YPdCd4 (F-43m)

YPdCd4 was modelled from YPdAu4 (F-43m) by replacing Au by Cd.

How was it computed?
Our DFT code relaxed the cell in r2SCAN, with our DFT code's soft PAW datasets, plane waves to 500 eV, Gaussian smearing of 0.1 eV. A copy was also relaxed with the hybrid HSE06 (our DFT code).

Computing times, on virtual CPUs of a shared AMD EPYC server
Method | k-points | One run
r2SCAN (our DFT code) | 9×9×9 | 48 s on 1 CPU
r2SCAN+SOC (our DFT code) | 9×9×9 | 96 s on 1 CPU
r2SCAN-L (VASP) | 9×9×9 | not given
HSE06 (our DFT code) | 7×7×7 | 39 s on 6 CPUs
One run is the wall time to compute the 6-atom cell from scratch, at fixed geometry with those k-points, plus any analysis of its bands, orbitals and charges, which differs between methods.

A machine-learned potential finds that this structure, once disturbed, distorts and gains at least 30 meV per atom. The plasma energy is the unscreened one, from the bands' slopes on the Fermi surface, which was sampled on a fine grid of its own, and not on the k-mesh. It is not the plasmon's energy, which is shifted by transitions between bands. Among metals that have been measured, Drude fits to optical data mostly come within 10% of such values for simple and noble metals. They are up to about 40% lower for transition metals and their compounds, and lower still for strongly correlated ones. The product ρλ of resistivity and mean free path follows from the Fermi surface alone, which was sampled on a fine grid of its own, and not on the k-mesh. It assumes one mean free path λ for all electrons, and gives neither ρ nor λ by itself. The smaller it is, the less resistivity a thin film's or wire's surfaces add. As a guide to real films it is rough: among metals that have been measured, fits to resistivity against thickness match it for some, and are larger for most, at times tenfold. HSE06 tends to make a metal's bands too wide and its moments too large, so a GGA is often nearer to measurement.

Where are the atoms?
Cubic, F-43m (No. 216), with a = 7.979 Å
Y 4a (0, 0, 0)
Pd 4c (1/4, 1/4, 1/4)
Cd 16e (0.124, 0.124, 0.624)

What does the calculation predict?
Method | Formation energy (eV/atom) | Volume per atom (Å³) | Drude plasma energy (mean over directions), in eV | Resistivity times mean free path, ρλ (mean over directions), in 10⁻¹⁶ Ω m²
r2SCAN | −0.210 | 21.17 | 3.59 | 15.8
HSE06 | −0.257 | 21.54 | n/a | n/a

It has no band gap in r2SCAN. It has none in HSE06 either.

What is known of its stability?
At 0 K, PBEsol in our DFT code finds it unstable, with imaginary vibration at the zone centre (down to 30i cm⁻¹).